Relaxed structures: SiO2

The crystal structure of SiO2 was changed from P6222 to P3121, P3221 or rutile. The composition was held, and the atoms and the lattice relaxed within each structure's symmetry.

SiO2 (P3121), relaxed in LDA (SIESTA):
{"group": "P3_121", "cell": {"a": 4.742, "c": 5.29}, "sites": [["O", "6c", 0.1082, 0.7064, 0.4313], ["Si", "3a", 0, 0.4538, "2/3"]]}

SiO2 (P3221), relaxed in LDA (SIESTA):
{"group": "P3_221", "cell": {"a": 4.742, "c": 5.289}, "sites": [["O", "6c", 0.1082, 0.7064, 0.5687], ["Si", "3a", 0, 0.4538, "1/3"]]}
